Crystal record: PtNiRu2 (C2/m)

PtNiRu2 was derived from PtNiCu2 (C2/m; itself made from PtCu by substitution) by replacing Cu by Ru.

Method
PBEsol: plane-wave DFT (VASP), gave the structure
PET-OMat-S: machine-learned potential, relaxed for itself

Computing times, on virtual CPUs of a shared server
Method | k-points | One run
PBEsol (VASP) | 14×14×8 | 3.2 min on 2 CPUs
LAK (VASP) | 14×14×8 | 5.9 min on 8 CPUs
PET-OMat-S | n/a | under 1 s on 1 CPU
One run is the wall time to compute the 4-atom cell from scratch, at fixed geometry with those k-points, plus any analysis of its bands, orbitals and charges, which differs between methods.

The properties listed below are for a state with no moment on Ni. The plasma energy is the unscreened one, from the bands' slopes on the Fermi surface, which was sampled on a fine grid of its own, and not on the k-mesh. It is not the plasmon's energy, which is shifted by transitions between bands. Among metals that have been measured, Drude fits to optical data mostly come within 10% of such values for simple and noble metals. They are up to about 40% lower for transition metals and their compounds, and lower still for strongly correlated ones. The mean over directions is a root mean square. Spin-orbit coupling can matter with Pt: in tests on metals with 5d elements, it lowered the plasma energy by 5% typically and 17% at most. The product ρλ of resistivity and mean free path follows from the Fermi surface alone, which was sampled on a fine grid of its own, and not on the k-mesh. It assumes one mean free path λ for all electrons, and gives neither ρ nor λ by itself. The smaller it is, the less resistivity a thin film's or wire's surfaces add. As a guide to real films it is rough: among metals that have been measured, fits to resistivity against thickness match it for some, and are larger for most, at times tenfold. The mean over directions is a harmonic one. Spin-orbit coupling can matter with Pt: in tests on W and Pt, it raised ρλ by 10 to 25%.

Structure
Monoclinic, C2/m (No. 12), with a = 8.797 Å, b = 2.665 Å, c = 4.543 Å, β = 100.4°
Ni 2c (0, 0, 1/2)
Ru 4i (0.253, 0, 0.261)
Pt 2b (0, 1/2, 0)

Stability
At 0 K, PET-OMat-S finds no imaginary vibration in a supercell of 32 atoms. In PBEsol it is unstable against its elements.

Properties
Property | PBEsol | PET-OMat-S
Formation energy (eV/atom) | 0.096 | 0.096
Volume per atom (Å³) | 13.10 | 13.56
Drude plasma energy (mean over directions), in eV | 6.27 | n/a
Resistivity times mean free path, ρλ (mean over directions), in 10⁻¹⁶ Ω m² | 5.43 | n/a

It has no band gap in PBEsol, and the states at the Fermi level are mainly Ru d and Ni d.